Relaxed structures: CdSnCl4

In CdSnCl4, every Cl atom was replaced by F, Br or I. Each began in the structure of CdSnCl4, and the atoms and the lattice relaxed within its symmetry.

CdSnCl4 (C2/m), relaxed in rev-vdW-DF2 (Quantum ESPRESSO):
{"group": "C2/m", "cell": {"a": 11.738, "b": 4.006, "c": 7.132, "beta": 102.2}, "sites": [["Cd", "2a", 0, 0, 0], ["Cl", "4i", 0.1234, 0.5, 0.8928], ["Cl", "4i", 0.1312, 0, 0.3525], ["Sn", "2d", 0, 0.5, 0.5]]}

CdSnF4 (R-3m), unstable to distortion according to a learned potential, relaxed in rev-vdW-DF2 (Quantum ESPRESSO):
{"group": "R-3m", "cell": {"a": 4.003, "c": 19.272}, "sites": [["Cd", "3a", 0, 0, 0], ["F", "6c", 0, 0, 0.1193], ["F", "6c", 0, 0, 0.3707], ["Sn", "3b", 0, 0, 0.5]]}

CdSnBr4 (C2/m), held on the lattice of CdSnCl4, relaxed in rev-vdW-DF2 (Quantum ESPRESSO):
{"group": "C2/m", "cell": {"a": 11.748, "b": 4.006, "c": 7.131, "beta": 102.19}, "sites": [["Br", "4i", 0.1352, 0.5, 0.8956], ["Br", "4i", 0.1439, 0, 0.3586], ["Cd", "2a", 0, 0, 0], ["Sn", "2d", 0, 0.5, 0.5]]}
